Computed properties of ZnHg2Se2Te (P1)

ZnHg2Se2Te was derived from Cd3Se2Te (P31m; itself made from CdSe by substitution) by replacing Cd by Hg, then replacing 33.3% of the Hg by Zn in an ordered pattern.

How was it computed?
Structure relaxed by r2SCAN in the program VASP. Also run on that structure: the hybrid HSE06 (VASP). Relaxed separately: PBEsol (VASP) and the machine-learned potential MACE-MPA-0.

Computing times, on virtual CPUs of a shared Intel Xeon server
Method | k-points | One run
r2SCAN (VASP) | 4×4×4 | not given
r2SCAN (GPAW) | 4×4×4 | 41 min on 8 CPUs
PBEsol (VASP) | 4×4×4 | not given
HSE06 (VASP) | 2×2×2 | not given
MACE-MPA-0 | n/a | under 1 s on 1 CPU
One run is the wall time to compute the 12-atom cell from scratch, at fixed geometry with those k-points, plus any analysis of its bands, orbitals and charges, which differs between methods.

Spin-orbit coupling is left out of the properties listed below, though the crystal holds Hg and Te.

What does the calculation predict?
Property | r2SCAN | HSE06 | PBEsol | MACE-MPA-0
Band gap (eV) | 0.00 | 0.37 | 0.00 | n/a
Formation energy (eV/atom) | −0.378 | n/a | −0.291 | −0.333
Volume per atom (Å³) | 29.06 | n/a | 28.41 | 30.29

It has no band gap in r2SCAN.

What is known of its stability?
At 0 K, MACE-MPA-0 finds no imaginary vibration at the zone centre. Its r2SCAN energy of mixing from Hg3Se2Te and Zn3Se2Te in the P31m structure is +6 meV/atom.

Where are the atoms?
The crystal is triclinic (P1). Its primitive cell in extended XYZ format, in Å:
12
Lattice="7.498 -0.0052 -0.0189 -3.7535 6.5239 0.0119 -0.0179 0.0027 7.1313" pbc="T T T"
Se -1.206 6.384 2.546
Se 2.368 4.377 2.744
Se -3.642 6.526 6.326
Se -1.158 2.27 2.753
Zn -0.02 4.371 3.393
Zn -1.371 6.462 0.094
Hg 3.723 2.141 3.5
Hg 2.468 4.421 0.061
Hg -3.69 6.524 3.628
Hg -1.15 2.171 0.072
Te -0.106 4.491 6.064
Te 3.657 2.048 6.314